Relaxed structures: ThB2C

In ThB2C, every B atom was replaced by Al, P or Ga. Each began in the structure of ThB2C, and the atoms and the lattice relaxed within its symmetry.

ThB2C (R-3m), relaxed in r2SCAN:
{"group": "R-3m", "cell": {"a": 6.7, "c": 11.489}, "sites": [["B", "18g", 0, 0.2766, 0.5], ["C", "9d", 0, 0.5, 0.5], ["Th", "3a", 0, 0, 0], ["Th", "6c", 0, 0, 0.3155]]}

ThB2C (R-3m), relaxed in PBEsol:
{"group": "R-3m", "cell": {"a": 6.649, "c": 11.369}, "sites": [["B", "18g", 0, 0.2753, 0.5], ["C", "9d", 0, 0.5, 0.5], ["Th", "3a", 0, 0, 0], ["Th", "6c", 0, 0, 0.3153]]}

ThB2C (R-3m), relaxed in r2SCAN+SOC:
{"group": "R-3m", "cell": {"a": 6.699, "c": 11.471}, "sites": [["B", "18g", 0, 0.2764, 0.5], ["C", "9d", 0, 0.5, 0.5], ["Th", "3a", 0, 0, 0], ["Th", "6c", 0, 0, 0.3155]]}

ThAl2C (R-3m), unstable to distortion according to a learned potential, relaxed in PBEsol (doubtful: it relaxed to a cell whose proportions differ from the given one's by over 8%):
{"group": "R-3m", "cell": {"a": 8.669, "c": 10.257}, "sites": [["Al", "18g", 0, 0.2874, 0.5], ["C", "9d", 0, 0.5, 0.5], ["Th", "3a", 0, 0, 0], ["Th", "6c", 0, 0, 0.3065]]}

ThP2C (R-3m), unstable to distortion according to a learned potential, relaxed in PBEsol:
{"group": "R-3m", "cell": {"a": 8.043, "c": 10.517}, "sites": [["C", "9d", 0, 0.5, 0.5], ["P", "18g", 0, 0.2887, 0.5], ["Th", "3a", 0, 0, 0], ["Th", "6c", 0, 0, 0.3211]]}

ThGa2C (R-3m), unstable to distortion according to a learned potential, relaxed in PBEsol:
{"group": "R-3m", "cell": {"a": 8.329, "c": 11.125}, "sites": [["C", "9d", 0, 0.5, 0.5], ["Ga", "18g", 0, 0.2784, 0.5], ["Th", "3a", 0, 0, 0], ["Th", "6c", 0, 0, 0.2916]]}

ThGa2C (R-3m), unstable to distortion according to a learned potential, relaxed in r2SCAN+SOC:
{"group": "R-3m", "cell": {"a": 8.347, "c": 11.478}, "sites": [["C", "9d", 0, 0.5, 0.5], ["Ga", "18g", 0, 0.2777, 0.5], ["Th", "3a", 0, 0, 0], ["Th", "6c", 0, 0, 0.2883]]}

ThP2C (R-3m), held on the lattice of ThB2C, relaxed in r2SCAN:
{"group": "R-3m", "cell": {"a": 6.7, "c": 11.49}, "sites": [["C", "9d", 0, 0.5, 0.5], ["P", "18g", 0, 0.2742, 0.5], ["Th", "3a", 0, 0, 0], ["Th", "6c", 0, 0, 0.3118]]}

ThP2C (R-3m), held on the lattice of ThB2C, relaxed in PBEsol:
{"group": "R-3m", "cell": {"a": 6.649, "c": 11.369}, "sites": [["C", "9d", 0, 0.5, 0.5], ["P", "18g", 0, 0.2739, 0.5], ["Th", "3a", 0, 0, 0], ["Th", "6c", 0, 0, 0.3109]]}
